Relaxed structures: GaAlAs2

A uniaxial stress strained GaAlAs2 along [100]. Positive strain is tensile. Indices refer to the conventional cell of the ordered crystal (Cm). On the cubic axes of the simpler crystal in which Al and Ga aren't told apart, [100] is of the type <655>. The atoms and the rest of the lattice relaxed, so that the only stress is the imposed one.

GaAlAs2 (Cm), -1.5% uniaxial strain along [100], relaxed in PBEsol (GPAW):
{"group": "Cm", "cell": {"a": 25.963, "b": 4.043, "c": 6.976, "beta": 94.75}, "sites": [["Al", "2a", 0.1246, 0.5, 0.8752], ["Al", "2a", 0.2496, 0.5, 0.2495], ["Al", "2a", 0.3746, 0.5, 0.6248], ["Al", "2a", 0.4997, 0.5, 0.0002], ["As", "2a", 0.0941, 0.5, 0.5321], ["As", "2a", 0.0941, 0, 0.0309], ["As", "2a", 0.2189, 0.5, 0.9068], ["As", "2a", 0.2194, 0, 0.4057], ["As", "2a", 0.3439, 0.5, 0.2822], ["As", "2a", 0.3443, 0, 0.7806], ["As", "2a", 0.469, 0.5, 0.6573], ["As", "2a", 0.4693, 0, 0.1555], ["Ga", "2a", 0.1247, 0, 0.375], ["Ga", "2a", 0.2497, 0, 0.7498], ["Ga", "2a", 0.3746, 0, 0.1249], ["Ga", "2a", 0.4996, 0, 0.4995]]}

GaAlAs2 (Cm), -0.75% uniaxial strain along [100], relaxed in PBEsol (GPAW):
{"group": "Cm", "cell": {"a": 26.161, "b": 4.035, "c": 6.968, "beta": 94.85}, "sites": [["Al", "2a", 0.0001, 0, 0.9997], ["Al", "2a", 0.1252, 0, 0.3751], ["Al", "2a", 0.2502, 0, 0.7503], ["Al", "2a", 0.3752, 0, 0.1246], ["As", "2a", 0.031, 0.5, 0.8446], ["As", "2a", 0.0312, 0, 0.3428], ["As", "2a", 0.1559, 0.5, 0.2195], ["As", "2a", 0.1563, 0, 0.7179], ["As", "2a", 0.2809, 0.5, 0.5945], ["As", "2a", 0.2813, 0, 0.0933], ["As", "2a", 0.4061, 0.5, 0.9693], ["As", "2a", 0.4061, 0, 0.4679], ["Ga", "2a", 0.0003, 0.5, 0.5005], ["Ga", "2a", 0.1252, 0.5, 0.875], ["Ga", "2a", 0.2501, 0.5, 0.2501], ["Ga", "2a", 0.3752, 0.5, 0.6249]]}

GaAlAs2 (Cm), +0.75% uniaxial strain along [100], relaxed in PBEsol (GPAW):
{"group": "Cm", "cell": {"a": 26.556, "b": 4.02, "c": 6.951, "beta": 95.05}, "sites": [["Al", "2a", 0.1248, 0, 0.3748], ["Al", "2a", 0.2499, 0, 0.75], ["Al", "2a", 0.3748, 0, 0.1244], ["Al", "2a", 0.4998, 0.5, 0.9994], ["As", "2a", 0.0313, 0.5, 0.8449], ["As", "2a", 0.0315, 0, 0.3429], ["As", "2a", 0.1562, 0.5, 0.2198], ["As", "2a", 0.1566, 0, 0.718], ["As", "2a", 0.2813, 0.5, 0.5948], ["As", "2a", 0.2815, 0, 0.0933], ["As", "2a", 0.4064, 0, 0.468], ["As", "2a", 0.4064, 0.5, 0.9696], ["Ga", "2a", 0.1249, 0.5, 0.8749], ["Ga", "2a", 0.2498, 0.5, 0.25], ["Ga", "2a", 0.3749, 0.5, 0.6248], ["Ga", "2a", 0.4999, 0, 0.5003]]}

GaAlAs2 (Cm), +1.5% uniaxial strain along [100], relaxed in PBEsol (GPAW):
{"group": "Cm", "cell": {"a": 26.754, "b": 4.013, "c": 6.944, "beta": 95.15}, "sites": [["Al", "2a", 0.0004, 0, 0.0007], ["Al", "2a", 0.1254, 0.5, 0.8758], ["Al", "2a", 0.2503, 0.5, 0.2502], ["Al", "2a", 0.3754, 0.5, 0.6254], ["As", "2a", 0.0934, 0, 0.0302], ["As", "2a", 0.0935, 0.5, 0.532], ["As", "2a", 0.2183, 0.5, 0.9066], ["As", "2a", 0.2186, 0, 0.405], ["As", "2a", 0.3433, 0.5, 0.2819], ["As", "2a", 0.3436, 0, 0.78], ["As", "2a", 0.4684, 0.5, 0.657], ["As", "2a", 0.4685, 0, 0.1549], ["Ga", "2a", 0.0002, 0.5, 0.4997], ["Ga", "2a", 0.1252, 0, 0.3753], ["Ga", "2a", 0.2503, 0, 0.75], ["Ga", "2a", 0.3752, 0, 0.1251]]}

GaAlAs2 (Cm), +1.5% uniaxial strain along [100], other dimensions held, relaxed in PBEsol (GPAW):
{"group": "Cm", "cell": {"a": 26.754, "b": 4.027, "c": 6.96, "beta": 95.02}, "sites": [["Al", "2a", 0.0003, 0, 0.0007], ["Al", "2a", 0.1253, 0.5, 0.8757], ["Al", "2a", 0.2503, 0.5, 0.2502], ["Al", "2a", 0.3753, 0.5, 0.6253], ["As", "2a", 0.0935, 0, 0.0303], ["As", "2a", 0.0935, 0.5, 0.532], ["As", "2a", 0.2184, 0.5, 0.9067], ["As", "2a", 0.2186, 0, 0.4051], ["As", "2a", 0.3434, 0.5, 0.2819], ["As", "2a", 0.3437, 0, 0.7801], ["As", "2a", 0.4684, 0.5, 0.657], ["As", "2a", 0.4686, 0, 0.155], ["Ga", "2a", 0.0002, 0.5, 0.4997], ["Ga", "2a", 0.1252, 0, 0.3753], ["Ga", "2a", 0.2502, 0, 0.75], ["Ga", "2a", 0.3752, 0, 0.1251]]}
